Relaxed structures: Cs2RbFeF6

Films of Cs2RbFeF6 with (110) faces were cut to different thicknesses. Each has the bulk's composition, and bare surfaces. Indices refer to the conventional cell of the ordered crystal (Fm-3m). The in-plane lattice was held at the bulk's, and all atoms relaxed.

Cs2RbFeF6 (Fm-3m), spin-polarized, relaxed in HSE06:
{"group": "Fm-3m", "cell": {"a": 9.303}, "sites": [["Cs", "8c", 0.25, 0.25, 0.25], ["F", "24e", 0, 0, 0.2908], ["Fe", "4b", 0, 0, 0.5], ["Rb", "4a", 0, 0, 0]]}

Cs2RbFeF6 (Fm-3m), spin-polarized, relaxed in r2SCAN+rVV10:
{"group": "Fm-3m", "cell": {"a": 9.148}, "sites": [["Cs", "8c", 0.25, 0.25, 0.25], ["F", "24e", 0, 0, 0.2881], ["Fe", "4b", 0, 0, 0.5], ["Rb", "4a", 0, 0, 0]]}

The (110) surface of Cs2RbFeF6 (Fm-3m), 6.5 Å film, spin-polarized, relaxed in HSE06:
20
Lattice="6.579 0 0 0 9.3041 0 0 0 19.0012" pbc="T T F"
F 1.842 0 6.923
F 4.737 0 6.923
Rb 3.29 4.652 7.576
Cs 0 2.031 7.965
Cs 0 7.273 7.965
Fe 3.29 0 8.143
F 3.29 1.974 8.167
F 3.29 7.33 8.167
F 1.346 4.652 9.37
F 5.233 4.652 9.37
F 1.943 0 9.631
F 4.636 0 9.631
F 0 2.678 10.834
F 0 6.626 10.834
Fe 0 4.652 10.858
Cs 3.29 2.621 11.036
Cs 3.29 6.683 11.036
Rb 0 0 11.425
F 1.448 4.652 12.078
F 5.131 4.652 12.078

The (110) surface of Cs2RbFeF6 (Fm-3m), 6.5 Å film, spin-polarized, relaxed in PBEsol:
20
Lattice="6.496 0 0 0 9.1868 0 0 0 19.0012" pbc="T T F"
F 1.794 0 6.927
F 4.702 0 6.927
Rb 3.248 4.593 7.551
Cs 0 1.995 8.039
Cs 0 7.191 8.039
Fe 3.248 0 8.135
F 3.248 1.977 8.155
F 3.248 7.21 8.155
F 1.349 4.593 9.361
F 5.147 4.593 9.361
F 1.899 0 9.64
F 4.597 0 9.64
F 0 2.616 10.847
F 0 6.571 10.847
Fe 0 4.593 10.867
Cs 3.248 2.598 10.962
Cs 3.248 6.589 10.962
Rb 0 0 11.45
F 1.454 4.593 12.074
F 5.042 4.593 12.074

The (110) surface of Cs2RbFeF6 (Fm-3m), 6.5 Å film, spin-polarized, relaxed in r2SCAN:
20
Lattice="6.5225 0 0 0 9.2241 0 0 0 19.0012" pbc="T T F"
F 1.815 0 6.901
F 4.707 0 6.901
Rb 3.261 4.612 7.551
Cs 0 2.019 8.006
Cs 0 7.205 8.006
Fe 3.261 0 8.119
F 3.261 1.973 8.146
F 3.261 7.251 8.146
F 1.35 4.612 9.388
F 5.172 4.612 9.388
F 1.911 0 9.613
F 4.612 0 9.613
F 0 2.639 10.855
Fe 0 4.612 10.882
F 0 6.585 10.855
Cs 3.261 2.593 10.995
Cs 3.261 6.631 10.995
Rb 0 0 11.45
F 1.446 4.612 12.1
F 5.076 4.612 12.1

The (110) surface of Cs2RbFeF6 (Fm-3m), 6.5 Å film, spin-polarized, relaxed in r2SCAN+rVV10:
20
Lattice="6.4688 0 0 0 9.1483 0 0 0 19.0012" pbc="T T F"
F 1.791 0 6.896
F 4.678 0 6.896
Rb 3.234 4.574 7.537
Cs 0 2.01 8.023
Cs 0 7.138 8.023
Fe 3.234 0 8.113
F 3.234 1.968 8.143
F 3.234 7.181 8.143
F 1.349 4.574 9.395
F 5.12 4.574 9.395
F 1.885 0 9.607
F 4.583 0 9.607
F 0 2.607 10.858
Fe 0 4.574 10.888
F 0 6.542 10.858
Cs 3.234 2.564 10.978
Cs 3.234 6.584 10.978
Rb 0 0 11.465
F 1.443 4.574 12.105
F 5.026 4.574 12.105

The (110) surface of Cs2RbFeF6 (Fm-3m), 9.7 Å film, spin-polarized, relaxed in HSE06:
30
Lattice="6.579 0 0 0 9.3041 0 0 0 22.2493" pbc="T T F"
F 1.825 0 6.649
F 4.754 0 6.649
Fe 3.29 0 7.85
Cs 0 1.994 7.86
Rb 3.29 4.652 7.87
Cs 0 7.31 7.86
F 3.29 1.975 7.955
F 3.29 7.329 7.955
F 1.925 0 9.301
F 4.654 0 9.301
F 1.37 4.652 9.721
F 5.209 4.652 9.721
Rb 0 0 11.125
Cs 3.29 2.266 11.125
F 0 2.713 11.125
Fe 0 4.652 11.125
F 0 6.591 11.125
Cs 3.29 7.038 11.125
F 1.37 4.652 12.528
F 5.209 4.652 12.528
F 1.925 0 12.948
F 4.654 0 12.948
F 3.29 1.975 14.295
F 3.29 7.329 14.295
Fe 3.29 0 14.399
Cs 0 1.994 14.389
Rb 3.29 4.652 14.379
Cs 0 7.31 14.389
F 1.825 0 15.6
F 4.754 0 15.6

The (110) surface of Cs2RbFeF6 (Fm-3m), 9.7 Å film, spin-polarized, relaxed in PBEsol:
30
Lattice="6.496 0 0 0 9.1868 0 0 0 22.2493" pbc="T T F"
F 1.771 0 6.691
F 4.725 0 6.691
Fe 3.248 0 7.872
Rb 3.248 4.593 7.87
Cs 0 1.965 7.969
F 3.248 1.973 8
Cs 0 7.221 7.969
F 3.248 7.213 8
F 1.889 0 9.343
F 4.608 0 9.343
F 1.37 4.593 9.718
F 5.127 4.593 9.718
Rb 0 0 11.125
Cs 3.248 2.234 11.125
F 0 2.653 11.125
Fe 0 4.593 11.125
F 0 6.533 11.125
Cs 3.248 6.953 11.125
F 1.37 4.593 12.532
F 5.127 4.593 12.532
F 1.889 0 12.906
F 4.608 0 12.906
F 3.248 1.973 14.25
F 3.248 7.213 14.25
Cs 0 1.965 14.281
Cs 0 7.221 14.281
Fe 3.248 0 14.377
Rb 3.248 4.593 14.379
F 1.771 0 15.558
F 4.725 0 15.558

The (110) surface of Cs2RbFeF6 (Fm-3m), 9.7 Å film, spin-polarized, relaxed in r2SCAN:
30
Lattice="6.5225 0 0 0 9.2241 0 0 0 22.2493" pbc="T T F"
F 1.79 0 6.679
F 4.732 0 6.679
Rb 3.261 4.612 7.841
Fe 3.261 0 7.868
Cs 0 2 7.953
F 3.261 1.972 7.989
Cs 0 7.224 7.953
F 3.261 7.252 7.989
F 1.906 0 9.331
F 4.617 0 9.331
F 1.368 4.612 9.719
F 5.155 4.612 9.719
Rb 0 0 11.125
Cs 3.261 2.256 11.125
F 0 2.676 11.125
Fe 0 4.612 11.125
F 0 6.549 11.125
Cs 3.261 6.968 11.125
F 1.368 4.612 12.53
F 5.155 4.612 12.53
F 1.906 0 12.919
F 4.617 0 12.919
Cs 0 2 14.296
F 3.261 1.972 14.26
Cs 0 7.224 14.296
F 3.261 7.252 14.26
Fe 3.261 0 14.382
Rb 3.261 4.612 14.408
F 1.79 0 15.571
F 4.732 0 15.571

The (110) surface of Cs2RbFeF6 (Fm-3m), 9.7 Å film, spin-polarized, relaxed in r2SCAN+rVV10:
30
Lattice="6.4688 0 0 0 9.1483 0 0 0 22.2493" pbc="T T F"
F 1.762 0 6.702
F 4.707 0 6.702
Rb 3.234 4.574 7.825
Fe 3.234 0 7.883
Cs 0 1.999 8.001
F 3.234 1.965 8.014
Cs 0 7.149 8.001
F 3.234 7.183 8.014
F 1.888 0 9.349
F 4.581 0 9.349
F 1.365 4.574 9.72
F 5.104 4.574 9.72
Rb 0 0 11.125
Cs 3.234 2.245 11.125
F 0 2.645 11.125
Fe 0 4.574 11.125
F 0 6.504 11.125
Cs 3.234 6.903 11.125
F 1.365 4.574 12.529
F 5.104 4.574 12.529
F 1.888 0 12.901
F 4.581 0 12.901
Cs 0 1.999 14.249
F 3.234 1.965 14.236
Cs 0 7.149 14.249
F 3.234 7.183 14.236
Fe 3.234 0 14.366
Rb 3.234 4.574 14.425
F 1.762 0 15.548
F 4.707 0 15.548

The (110) surface of Cs2RbFeF6 (Fm-3m), 13.0 Å film, spin-polarized, relaxed in HSE06:
40
Lattice="6.579 0 0 0 9.3041 0 0 0 25.4974" pbc="T T F"
F 1.835 0 6.735
F 4.744 0 6.735
Rb 3.29 4.652 7.659
Fe 3.29 0 7.943
Cs 0 1.999 7.912
Cs 0 7.305 7.912
F 3.29 1.973 8.035
F 3.29 7.331 8.035
F 1.93 0 9.414
F 4.649 0 9.414
F 1.357 4.652 9.475
F 5.222 4.652 9.475
F 0 2.705 10.914
Fe 0 4.652 10.891
F 0 6.599 10.914
Cs 3.29 2.307 11.051
Cs 3.29 6.997 11.051
Rb 0 0 11.317
F 1.393 4.652 12.247
F 5.186 4.652 12.247
F 1.897 0 13.251
F 4.682 0 13.251
Rb 3.29 4.652 14.18
Cs 0 2.345 14.446
Cs 0 6.959 14.446
Fe 3.29 0 14.606
F 3.29 1.947 14.583
F 3.29 7.357 14.583
F 1.932 0 16.022
F 4.647 0 16.022
F 1.36 4.652 16.084
F 5.219 4.652 16.084
F 0 2.679 17.463
F 0 6.625 17.463
Cs 3.29 2.653 17.586
Fe 0 4.652 17.554
Cs 3.29 6.651 17.586
Rb 0 0 17.838
F 1.454 4.652 18.762
F 5.125 4.652 18.762

The (110) surface of Cs2RbFeF6 (Fm-3m), 13.0 Å film, spin-polarized, relaxed in PBEsol:
40
Lattice="6.496 0 0 0 9.1868 0 0 0 25.4974" pbc="T T F"
F 1.788 0 6.789
F 4.708 0 6.789
Rb 3.248 4.593 7.648
Fe 3.248 0 7.986
Cs 0 1.966 8.018
Cs 0 7.221 8.018
F 3.248 1.975 8.089
F 3.248 7.212 8.089
F 1.889 0 9.473
F 4.607 0 9.473
F 1.356 4.593 9.465
F 5.14 4.593 9.465
F 0 2.645 10.924
Fe 0 4.593 10.89
F 0 6.542 10.924
Cs 3.248 2.292 11.041
Cs 3.248 6.895 11.041
Rb 0 0 11.357
F 1.399 4.593 12.236
F 5.097 4.593 12.236
F 1.849 0 13.261
F 4.647 0 13.261
Rb 3.248 4.593 14.14
Cs 0 2.301 14.456
Cs 0 6.886 14.456
Fe 3.248 0 14.607
F 3.248 1.949 14.574
F 3.248 7.238 14.574
F 1.892 0 16.032
F 4.604 0 16.032
F 1.359 4.593 16.024
F 5.137 4.593 16.024
F 0 2.619 17.408
F 0 6.568 17.408
Cs 3.248 2.628 17.479
Fe 0 4.593 17.511
Cs 3.248 6.559 17.479
Rb 0 0 17.849
F 1.46 4.593 18.708
F 5.036 4.593 18.708

The (110) surface of Cs2RbFeF6 (Fm-3m), 13.0 Å film, spin-polarized, relaxed in r2SCAN:
40
Lattice="6.5225 0 0 0 9.2241 0 0 0 25.4974" pbc="T T F"
F 1.807 0 6.764
F 4.715 0 6.764
Rb 3.261 4.612 7.658
Fe 3.261 0 7.97
Cs 0 1.995 7.986
Cs 0 7.229 7.986
F 3.261 1.971 8.076
F 3.261 7.253 8.076
F 1.903 0 9.445
F 4.619 0 9.445
F 1.359 4.612 9.503
F 5.163 4.612 9.503
Fe 0 4.612 10.916
F 0 2.667 10.951
F 0 6.557 10.951
Cs 3.261 2.284 11.088
Cs 3.261 6.94 11.088
Rb 0 0 11.326
F 1.386 4.612 12.275
F 5.136 4.612 12.275
F 1.875 0 13.223
F 4.647 0 13.223
Rb 3.261 4.612 14.172
Cs 0 2.328 14.41
Cs 0 6.896 14.41
F 3.261 1.945 14.546
F 3.261 7.279 14.546
Fe 3.261 0 14.581
F 1.902 0 15.994
F 4.62 0 15.994
F 1.358 4.612 16.053
F 5.165 4.612 16.053
F 0 2.641 17.421
F 0 6.583 17.421
Cs 3.261 2.617 17.511
Fe 0 4.612 17.527
Cs 3.261 6.607 17.511
Rb 0 0 17.839
F 1.454 4.612 18.734
F 5.069 4.612 18.734

The (110) surface of Cs2RbFeF6 (Fm-3m), 13.0 Å film, spin-polarized, relaxed in r2SCAN+rVV10:
40
Lattice="6.4688 0 0 0 9.1483 0 0 0 25.4974" pbc="T T F"
F 1.782 0 6.794
F 4.687 0 6.794
Rb 3.234 4.574 7.665
Fe 3.234 0 7.998
Cs 0 1.99 8.033
Cs 0 7.159 8.033
F 3.234 1.965 8.114
F 3.234 7.183 8.114
F 1.883 0 9.471
F 4.586 0 9.471
F 1.359 4.574 9.526
F 5.11 4.574 9.526
Fe 0 4.574 10.932
F 0 2.635 10.976
F 0 6.513 10.976
Cs 3.234 2.262 11.117
Cs 3.234 6.886 11.117
Rb 0 0 11.334
F 1.378 4.574 12.292
F 5.09 4.574 12.292
F 1.856 0 13.206
F 4.613 0 13.206
Rb 3.234 4.574 14.163
Cs 0 2.312 14.381
Cs 0 6.836 14.381
F 3.234 1.939 14.522
F 3.234 7.209 14.522
Fe 3.234 0 14.565
F 1.875 0 15.972
F 4.593 0 15.972
F 1.352 4.574 16.026
F 5.117 4.574 16.026
F 0 2.609 17.384
F 0 6.539 17.384
Cs 3.234 2.585 17.464
Fe 0 4.574 17.499
Cs 3.234 6.564 17.464
Rb 0 0 17.833
F 1.452 4.574 18.704
F 5.016 4.574 18.704
